Computed properties of AgAlSiO4 (I-4)

The starting structure is a calculated one from the Alexandria database (agm005055992).

Method
Our DFT code relaxed the cell in HSE06, with our DFT code's soft PAW datasets, plane waves to 420 eV, Gaussian smearing of 0.02 eV. That geometry also served for G0W0@r2SCAN (VASP) and RPA@r2SCAN (VASP). A copy was also relaxed with r2SCAN (our DFT code).

Computing times, on virtual CPUs of a shared AMD EPYC server
Method | k-points | One run
HSE06 (our DFT code) | 8×8×8 | 1.8 min on 4 CPUs
r2SCAN (our DFT code) | 8×8×8 | 70 s on 1 CPU
mBJ (VASP) | 8×8×8 | not given
HISS (our DFT code) | 3×3×3 | 34 s on 1 CPU
G0W0@r2SCAN (VASP) | 5×5×5 | not given
QSGW (VASP) | 3×3×3 | not given
RPA@r2SCAN (VASP) | n/a | not given
One run is the wall time to compute the 7-atom cell from scratch, at fixed geometry with those k-points, plus any analysis of its bands, orbitals and charges, which differs between methods. Semilocal runs correct the energies, forces and stresses of HISS (our DFT code) for a coarse k-mesh, and a single run's time leaves them out. The RPA's time for a cell covers about twenty starts of its program, on the primitive cell and several k-meshes, which count as one run.

The G0W0@r2SCAN gap is rough, as its basis and k-mesh aren't fully converged. The RPA's numerical error is about 5 meV per atom in a crystal with a clear gap and 15 in one without, or at times three times that, so it doesn't resolve smaller differences.

Properties
Band gap (eV): HSE06 gives 4.09, G0W0@r2SCAN gives 4.99, r2SCAN gives 2.74
Formation energy (eV/atom): HSE06 gives −2.420, r2SCAN gives −2.513, RPA@r2SCAN gives −2.559
Volume per atom (Å³): HSE06 gives 13.72, r2SCAN gives 13.55
Harmonic-mean electron mass (m_e): r2SCAN gives 0.463
Highest TO phonon at Γ (cm⁻¹): HSE06 gives 979, r2SCAN gives 979

In HSE06 the gap is indirect. QSGW tends to overestimate gaps. The self-consistent QSGW in the program VASP gives a band gap of 6.35 eV. The cohesive energies that follow leave out zero-point motion and spin-orbit coupling. Auxiliary-field quantum Monte Carlo (AFQMC, in our DFT code with VASP) gives a cohesive energy of 5.73 ± 0.08 eV/atom at the HSE06 geometry, while PBEsol gives 5.92, r2SCAN gives 5.71, Hartree-Fock gives 3.97 and the RPA on Hartree-Fock's orbitals gives 5.37.

Stability
At 0 K, HSE06 finds no imaginary vibration at the zone centre.

Structure
Tetragonal, I-4 (No. 82), with a = 5.017 Å, c = 7.632 Å
O 8g (0.379, 0.236, 0.128)
Al 2b (0, 0, 1/2)
Si 2d (1/2, 0, 1/4)
Ag 2a (0, 0, 0)

Al has 4 O at 1.75 Å; Si has 4 O at 1.62 Å; Ag has 4 O at 2.45 Å.